Relaxed structures: Ga2PAs

In Ga2PAs, every Ga atom was replaced by Al or In. Each began in the structure of Ga2PAs, and the atoms and the lattice relaxed within its symmetry.

Ga2PAs (C2/m), relaxed in r2SCAN:
{"group": "C2/m", "cell": {"a": 13.177, "b": 3.926, "c": 6.801, "beta": 99.86}, "sites": [["As", "4i", 0.0936, 0.5, 0.5306], ["Ga", "4i", 0.1539, 0.5, 0.2062], ["Ga", "4i", 0.1568, 0, 0.7309], ["P", "4i", 0.0852, 0, 0.0292]]}

Ga2PAs (C2/m), relaxed in PBEsol:
{"group": "C2/m", "cell": {"a": 13.15, "b": 3.916, "c": 6.783, "beta": 99.86}, "sites": [["As", "4i", 0.0939, 0.5, 0.5306], ["Ga", "4i", 0.1539, 0.5, 0.2057], ["Ga", "4i", 0.1568, 0, 0.7313], ["P", "4i", 0.0854, 0, 0.0294]]}

Al2PAs (C2/m), relaxed in PBEsol:
{"group": "C2/m", "cell": {"a": 13.496, "b": 3.934, "c": 6.81, "beta": 99.66}, "sites": [["Al", "4i", 0.151, 0.5, 0.2049], ["Al", "4i", 0.154, 0, 0.7306], ["As", "4i", 0.0923, 0.5, 0.53], ["P", "4i", 0.0836, 0, 0.0292]]}

In2PAs (C2/m), relaxed in PBEsol:
{"group": "C2/m", "cell": {"a": 14.225, "b": 4.216, "c": 7.304, "beta": 99.82}, "sites": [["As", "4i", 0.087, 0.5, 0.5278], ["In", "4i", 0.1493, 0.5, 0.205], ["In", "4i", 0.1515, 0, 0.7285], ["P", "4i", 0.0788, 0, 0.0275]]}

Al2PAs (C2/m), held on the lattice of Ga2PAs, relaxed in r2SCAN:
{"group": "C2/m", "cell": {"a": 13.177, "b": 3.926, "c": 6.801, "beta": 99.86}, "sites": [["Al", "4i", 0.1507, 0.5, 0.2054], ["Al", "4i", 0.1535, 0, 0.7297], ["As", "4i", 0.0934, 0.5, 0.5303], ["P", "4i", 0.0848, 0, 0.0295]]}

Al2PAs (C2/m), held on the lattice of Ga2PAs, relaxed in PBEsol:
{"group": "C2/m", "cell": {"a": 13.15, "b": 3.916, "c": 6.783, "beta": 99.86}, "sites": [["Al", "4i", 0.1509, 0.5, 0.2048], ["Al", "4i", 0.1536, 0, 0.7304], ["As", "4i", 0.0937, 0.5, 0.5302], ["P", "4i", 0.0848, 0, 0.0298]]}
